Relaxed structures: Cs4Au2HCl

In Cs4Au2HCl, a fraction x of the Cs atoms was replaced by Rb. Every composition used one cell of 8 atoms with 4 of these sites, and the atoms and the lattice relaxed.

Cs4Au2HCl (P2/m), relaxed in HISS:
{"group": "P2/m", "cell": {"a": 8.59, "b": 4.955, "c": 8.767, "beta": 108.97}, "sites": [["Au", "1a", 0, 0, 0], ["Au", "1e", 0.5, 0.5, 0], ["Cl", "1g", 0.5, 0, 0.5], ["Cs", "2m", 0.2332, 0, 0.7231], ["Cs", "2n", 0.248, 0.5, 0.272], ["H", "1f", 0, 0.5, 0.5]]}

Cs3RbAu2HCl (Pm), relaxed in PBEsol:
{"group": "Pm", "cell": {"a": 8.257, "b": 4.796, "c": 8.465, "beta": 108.51}, "sites": [["Au", "1a", 0.0066, 0, 0.9974], ["Au", "1b", 0.492, 0.5, 0.9947], ["Cl", "1a", 0.4959, 0, 0.5054], ["Cs", "1a", 0.7613, 0, 0.2684], ["Cs", "1b", 0.2449, 0.5, 0.2693], ["Cs", "1b", 0.7562, 0.5, 0.734], ["H", "1b", 0.0081, 0.5, 0.5071], ["Rb", "1a", 0.235, 0, 0.7238]]}

Cs3RbAu2HCl (Pm), relaxed in r2SCAN:
{"group": "Pm", "cell": {"a": 8.418, "b": 4.895, "c": 8.588, "beta": 108.56}, "sites": [["Au", "1a", 0.0065, 0, 0.9959], ["Au", "1b", 0.4912, 0.5, 0.993], ["Cl", "1a", 0.4945, 0, 0.5057], ["Cs", "1a", 0.7619, 0, 0.2699], ["Cs", "1b", 0.2446, 0.5, 0.2705], ["Cs", "1b", 0.7556, 0.5, 0.7315], ["H", "1b", 0.0086, 0.5, 0.5076], ["Rb", "1a", 0.2371, 0, 0.7259]]}

Cs3RbAu2HCl (Pm), relaxed in HISS:
{"group": "Pm", "cell": {"a": 8.456, "b": 4.923, "c": 8.668, "beta": 108.49}, "sites": [["Au", "1a", 0.0069, 0, 0.9966], ["Au", "1b", 0.4914, 0.5, 0.9937], ["Cl", "1a", 0.4952, 0, 0.5055], ["Cs", "1a", 0.7631, 0, 0.2734], ["Cs", "1b", 0.2461, 0.5, 0.275], ["Cs", "1b", 0.7547, 0.5, 0.7284], ["H", "1b", 0.0066, 0.5, 0.5052], ["Rb", "1a", 0.236, 0, 0.7222]]}

Cs2Rb2Au2HCl (P2/m), relaxed in PBEsol:
{"group": "P2/m", "cell": {"a": 8.239, "b": 4.67, "c": 8.43, "beta": 109.66}, "sites": [["Au", "1a", 0, 0, 0], ["Au", "1e", 0.5, 0.5, 0], ["Cl", "1g", 0.5, 0, 0.5], ["Cs", "2m", 0.2292, 0, 0.7237], ["H", "1f", 0, 0.5, 0.5], ["Rb", "2n", 0.253, 0.5, 0.268]]}

Cs2Rb2Au2HCl (P2/m), relaxed in r2SCAN:
{"group": "P2/m", "cell": {"a": 8.405, "b": 4.75, "c": 8.543, "beta": 109.89}, "sites": [["Au", "1a", 0, 0, 0], ["Au", "1e", 0.5, 0.5, 0], ["Cl", "1g", 0.5, 0, 0.5], ["Cs", "2m", 0.2277, 0, 0.7215], ["H", "1f", 0, 0.5, 0.5], ["Rb", "2n", 0.2546, 0.5, 0.2667]]}

Cs2Rb2Au2HCl (P2/m), relaxed in HISS:
{"group": "P2/m", "cell": {"a": 8.459, "b": 4.771, "c": 8.635, "beta": 109.76}, "sites": [["Au", "1a", 0, 0, 0], ["Au", "1e", 0.5, 0.5, 0], ["Cl", "1g", 0.5, 0, 0.5], ["Cs", "2m", 0.2269, 0, 0.7183], ["H", "1f", 0, 0.5, 0.5], ["Rb", "2n", 0.2564, 0.5, 0.2704]]}

CsRb3Au2HCl (Pm), relaxed in PBEsol:
{"group": "Pm", "cell": {"a": 8.087, "b": 4.626, "c": 8.341, "beta": 109.13}, "sites": [["Au", "1a", 0.9903, 0, 0.0015], ["Au", "1b", 0.5128, 0.5, 0.0064], ["Cl", "1a", 0.5019, 0, 0.4937], ["Cs", "1a", 0.2349, 0, 0.7305], ["H", "1b", 0.9905, 0.5, 0.4944], ["Rb", "1a", 0.7718, 0, 0.2821], ["Rb", "1b", 0.2487, 0.5, 0.2655], ["Rb", "1b", 0.7491, 0.5, 0.7258]]}

CsRb3Au2HCl (Pm), relaxed in r2SCAN:
{"group": "Pm", "cell": {"a": 8.239, "b": 4.701, "c": 8.429, "beta": 109.32}, "sites": [["Au", "1a", 0.9918, 0, 0.0033], ["Au", "1b", 0.5124, 0.5, 0.0077], ["Cl", "1a", 0.5037, 0, 0.4941], ["Cs", "1a", 0.2326, 0, 0.727], ["H", "1b", 0.9888, 0.5, 0.4932], ["Rb", "1a", 0.771, 0, 0.2812], ["Rb", "1b", 0.2508, 0.5, 0.2658], ["Rb", "1b", 0.7488, 0.5, 0.7276]]}

CsRb3Au2HCl (Pm), relaxed in HISS:
{"group": "Pm", "cell": {"a": 8.299, "b": 4.726, "c": 8.522, "beta": 109.25}, "sites": [["Au", "1a", 0.992, 0, 0.0033], ["Au", "1b", 0.5123, 0.5, 0.0066], ["Cl", "1a", 0.503, 0, 0.4942], ["Cs", "1a", 0.2314, 0, 0.7235], ["H", "1b", 0.9884, 0.5, 0.4963], ["Rb", "1a", 0.7721, 0, 0.2849], ["Rb", "1b", 0.2534, 0.5, 0.2682], ["Rb", "1b", 0.7476, 0.5, 0.7231]]}

Rb4Au2HCl (P2/m), relaxed in PBEsol:
{"group": "P2/m", "cell": {"a": 7.971, "b": 4.6, "c": 8.236, "beta": 108.73}, "sites": [["Au", "1a", 0, 0, 0], ["Au", "1e", 0.5, 0.5, 0], ["Cl", "1g", 0.5, 0, 0.5], ["H", "1f", 0, 0.5, 0.5], ["Rb", "2m", 0.2336, 0, 0.7239], ["Rb", "2n", 0.2477, 0.5, 0.2709]]}

Rb4Au2HCl (P2/m), relaxed in r2SCAN:
{"group": "P2/m", "cell": {"a": 8.096, "b": 4.671, "c": 8.307, "beta": 108.87}, "sites": [["Au", "1a", 0, 0, 0], ["Au", "1e", 0.5, 0.5, 0], ["Cl", "1g", 0.5, 0, 0.5], ["H", "1f", 0, 0.5, 0.5], ["Rb", "2m", 0.2336, 0, 0.724], ["Rb", "2n", 0.2481, 0.5, 0.2709]]}

Rb4Au2HCl (P2/m), relaxed in HISS:
{"group": "P2/m", "cell": {"a": 8.153, "b": 4.696, "c": 8.403, "beta": 108.74}, "sites": [["Au", "1a", 0, 0, 0], ["Au", "1e", 0.5, 0.5, 0], ["Cl", "1g", 0.5, 0, 0.5], ["H", "1f", 0, 0.5, 0.5], ["Rb", "2m", 0.2324, 0, 0.7204], ["Rb", "2n", 0.2494, 0.5, 0.2748]]}
